Relaxed structures: ScSnGeSbSe5

Biaxial strain was applied to ScSnGeSbSe5 in the (0001) plane. Positive strain is tensile. Indices refer to the conventional cell of the ordered crystal (P3m1). The atoms and the rest of the lattice relaxed, so that the only stress is the imposed one.

ScSnGeSbSe5 (P3m1), -2% biaxial strain in the (0001) plane, relaxed in rVV10:
{"group": "P3m1", "cell": {"a": 3.992, "c": 16.697}, "sites": [["Ge", "1c", "2/3", "1/3", 0.1123], ["Sb", "1a", 0, 0, 0.6635], ["Sc", "1a", 0, 0, 0.3232], ["Se", "1a", 0, 0, 0.0191], ["Se", "1b", "1/3", "2/3", 0.2223], ["Se", "1b", "1/3", "2/3", 0.5696], ["Se", "1c", "2/3", "1/3", 0.4046], ["Se", "1c", "2/3", "1/3", 0.7893], ["Sn", "1b", "1/3", "2/3", 0.8962]]}

ScSnGeSbSe5 (P3m1), -1% biaxial strain in the (0001) plane, relaxed in rVV10:
{"group": "P3m1", "cell": {"a": 4.033, "c": 16.562}, "sites": [["Ge", "1c", "2/3", "1/3", 0.1121], ["Sb", "1a", 0, 0, 0.6638], ["Sc", "1a", 0, 0, 0.3233], ["Se", "1a", 0, 0, 0.0188], ["Se", "1b", "1/3", "2/3", 0.2221], ["Se", "1b", "1/3", "2/3", 0.5703], ["Se", "1c", "2/3", "1/3", 0.4039], ["Se", "1c", "2/3", "1/3", 0.7894], ["Sn", "1b", "1/3", "2/3", 0.8963]]}

ScSnGeSbSe5 (P3m1), +1% biaxial strain in the (0001) plane, relaxed in rVV10:
{"group": "P3m1", "cell": {"a": 4.115, "c": 16.287}, "sites": [["Ge", "1c", "2/3", "1/3", 0.1118], ["Sb", "1a", 0, 0, 0.6642], ["Sc", "1a", 0, 0, 0.3236], ["Se", "1a", 0, 0, 0.0186], ["Se", "1b", "1/3", "2/3", 0.222], ["Se", "1b", "1/3", "2/3", 0.5713], ["Se", "1c", "2/3", "1/3", 0.4026], ["Se", "1c", "2/3", "1/3", 0.7895], ["Sn", "1b", "1/3", "2/3", 0.8964]]}

ScSnGeSbSe5 (P3m1), +2% biaxial strain in the (0001) plane, relaxed in rVV10:
{"group": "P3m1", "cell": {"a": 4.155, "c": 16.148}, "sites": [["Ge", "1c", "2/3", "1/3", 0.1116], ["Sb", "1a", 0, 0, 0.6643], ["Sc", "1a", 0, 0, 0.3238], ["Se", "1a", 0, 0, 0.0184], ["Se", "1b", "1/3", "2/3", 0.2221], ["Se", "1b", "1/3", "2/3", 0.5717], ["Se", "1c", "2/3", "1/3", 0.402], ["Se", "1c", "2/3", "1/3", 0.7896], ["Sn", "1b", "1/3", "2/3", 0.8964]]}

ScSnGeSbSe5 (P3m1), +2% biaxial strain in the (0001) plane, other dimensions held, relaxed in rVV10:
{"group": "P3m1", "cell": {"a": 4.155, "c": 16.425}, "sites": [["Ge", "1c", "2/3", "1/3", 0.111], ["Sb", "1a", 0, 0, 0.6669], ["Sc", "1a", 0, 0, 0.3218], ["Se", "1a", 0, 0, 0.018], ["Se", "1b", "1/3", "2/3", 0.2202], ["Se", "1b", "1/3", "2/3", 0.5752], ["Se", "1c", "2/3", "1/3", 0.3988], ["Se", "1c", "2/3", "1/3", 0.7909], ["Sn", "1b", "1/3", "2/3", 0.8972]]}
